Relaxed structures: HfPdSi

The outermost plane of Si on both faces of a (001) film of HfPdSi was replaced by Ni, Ta or Pb. The film has 18 atoms in its cell. They relaxed, at the in-plane lattice that an earlier step gave it.

A (001) film of HfPdSi, about 11 Å thick, relaxed in PBEsol (VASP):
18
Lattice="6.5398 0 0 0 3.864 0 0 0 23.2128" pbc="T T F"
Hf 3.138 2.898 6.686
Si 5.006 0.966 6.847
Pd 0.969 0.966 7.424
Pd 5.58 2.898 8.306
Si 1.508 2.898 8.807
Hf 3.452 0.966 9.202
Hf 0.154 0.966 10.28
Si 4.843 2.898 10.668
Pd 2.339 2.898 11.138
Pd 4.2 0.966 12.075
Si 1.697 0.966 12.544
Hf 6.386 2.898 12.932
Hf 3.088 2.898 14.011
Si 5.032 0.966 14.406
Pd 0.959 0.966 14.906
Pd 5.571 2.898 15.788
Si 1.533 2.898 16.366
Hf 3.402 0.966 16.527

A (001) film of HfPdSi, about 11 Å thick, relaxed in LDA (SIESTA):
18
Lattice="6.5398 0 0 0 3.864 0 0 0 23.2128" pbc="T T F"
Hf 3.148 2.898 6.765
Si 4.98 0.966 6.902
Pd 0.967 0.966 7.487
Pd 5.581 2.898 8.343
Si 1.51 2.898 8.846
Hf 3.444 0.966 9.236
Hf 0.145 0.966 10.29
Si 4.85 2.898 10.682
Pd 2.342 2.898 11.15
Pd 4.197 0.966 12.063
Si 1.69 0.966 12.531
Hf 6.395 2.898 12.923
Hf 3.095 2.898 13.977
Si 5.03 0.966 14.367
Pd 0.958 0.966 14.87
Pd 5.573 2.898 15.726
Si 1.56 2.898 16.31
Hf 3.392 0.966 16.448

A (001) film of HfPdSi, about 11 Å thick, with Ni for the outermost Si, relaxed in PBEsol (VASP):
18
Lattice="6.5398 0 0 0 3.864 0 0 0 22.908" pbc="T T F"
Hf 3.16 2.898 6.54
Ni 4.779 0.966 6.781
Pd 0.986 0.966 7.319
Pd 5.599 2.898 8.229
Si 1.548 2.898 8.632
Hf 3.505 0.966 8.972
Hf 0.164 0.966 10.127
Si 4.805 2.898 10.538
Pd 2.318 2.898 10.972
Pd 4.222 0.966 11.936
Si 1.734 0.966 12.37
Hf 6.376 2.898 12.781
Hf 3.035 2.898 13.936
Si 4.991 0.966 14.276
Pd 0.941 0.966 14.679
Pd 5.554 2.898 15.589
Ni 1.761 2.898 16.127
Hf 3.379 0.966 16.368

A (001) film of HfPdSi, about 11 Å thick, with Ni for the outermost Si, relaxed in LDA (SIESTA):
18
Lattice="6.5398 0 0 0 3.864 0 0 0 22.908" pbc="T T F"
Hf 3.203 2.898 6.633
Ni 4.766 0.966 6.885
Pd 0.965 0.966 7.387
Pd 5.601 2.898 8.265
Si 1.554 2.898 8.667
Hf 3.498 0.966 9.023
Hf 0.156 0.966 10.135
Si 4.819 2.898 10.557
Pd 2.324 2.898 10.984
Pd 4.215 0.966 11.924
Si 1.721 0.966 12.351
Hf 6.384 2.898 12.773
Hf 3.042 2.898 13.885
Si 4.986 0.966 14.241
Pd 0.939 0.966 14.643
Pd 5.574 2.898 15.521
Ni 1.774 2.898 16.023
Hf 3.337 0.966 16.275

A (001) film of HfPdSi, about 11 Å thick, with Ta for the outermost Si, relaxed in PBEsol (VASP):
18
Lattice="6.5398 0 0 0 3.864 0 0 0 22.908" pbc="T T F"
Ta 5.137 0.966 6.379
Hf 2.954 2.898 6.44
Pd 1.025 0.966 7.262
Pd 5.54 2.898 8.104
Si 1.529 2.898 8.686
Hf 3.5 0.966 8.954
Hf 0.166 0.966 10.13
Si 4.827 2.898 10.504
Pd 2.324 2.898 10.995
Pd 4.216 0.966 11.913
Si 1.713 0.966 12.404
Hf 6.374 2.898 12.778
Hf 3.04 2.898 13.954
Si 5.01 0.966 14.222
Pd 1 0.966 14.804
Pd 5.514 2.898 15.646
Hf 3.586 0.966 16.468
Ta 1.403 2.898 16.529

A (001) film of HfPdSi, about 11 Å thick, with Ta for the outermost Si, relaxed in LDA (SIESTA):
18
Lattice="6.5398 0 0 0 3.864 0 0 0 22.908" pbc="T T F"
Ta 5.101 0.966 6.49
Hf 2.959 2.898 6.521
Pd 1.027 0.966 7.307
Pd 5.541 2.898 8.15
Si 1.528 2.898 8.73
Hf 3.491 0.966 8.991
Hf 0.157 0.966 10.137
Si 4.834 2.898 10.522
Pd 2.326 2.898 11.014
Pd 4.214 0.966 11.894
Si 1.706 0.966 12.386
Hf 6.382 2.898 12.771
Hf 3.049 2.898 13.917
Si 5.012 0.966 14.178
Pd 0.999 0.966 14.758
Pd 5.513 2.898 15.601
Hf 3.581 0.966 16.387
Ta 1.439 2.898 16.418

A (001) film of HfPdSi, about 11 Å thick, with Pb for the outermost Si, relaxed in PBEsol (VASP):
18
Lattice="6.5398 0 0 0 3.864 0 0 0 22.908" pbc="T T F"
Pb 5.199 0.966 6.018
Hf 2.881 2.898 6.482
Pd 1.095 0.966 7.245
Pd 5.563 2.898 8.183
Si 1.512 2.898 8.73
Hf 3.482 0.966 8.981
Hf 0.157 0.966 10.122
Si 4.819 2.898 10.516
Pd 2.338 2.898 11.012
Pd 4.202 0.966 11.896
Si 1.721 0.966 12.392
Hf 6.383 2.898 12.786
Hf 3.058 2.898 13.927
Si 5.028 0.966 14.178
Pd 0.977 0.966 14.725
Pd 5.445 2.898 15.663
Hf 3.659 0.966 16.426
Pb 1.341 2.898 16.89

A (001) film of HfPdSi, about 11 Å thick, with Pb for the outermost Si, relaxed in LDA (SIESTA):
18
Lattice="6.5398 0 0 0 3.864 0 0 0 22.908" pbc="T T F"
Pb 5.184 0.966 6.084
Hf 2.884 2.898 6.557
Pd 1.103 0.966 7.296
Pd 5.561 2.898 8.226
Si 1.511 2.898 8.771
Hf 3.479 0.966 9.016
Hf 0.148 0.966 10.132
Si 4.828 2.898 10.535
Pd 2.344 2.898 11.026
Pd 4.195 0.966 11.882
Si 1.712 0.966 12.373
Hf 6.392 2.898 12.776
Hf 3.061 2.898 13.891
Si 5.029 0.966 14.137
Pd 0.979 0.966 14.682
Pd 5.437 2.898 15.612
Hf 3.656 0.966 16.351
Pb 1.355 2.898 16.824
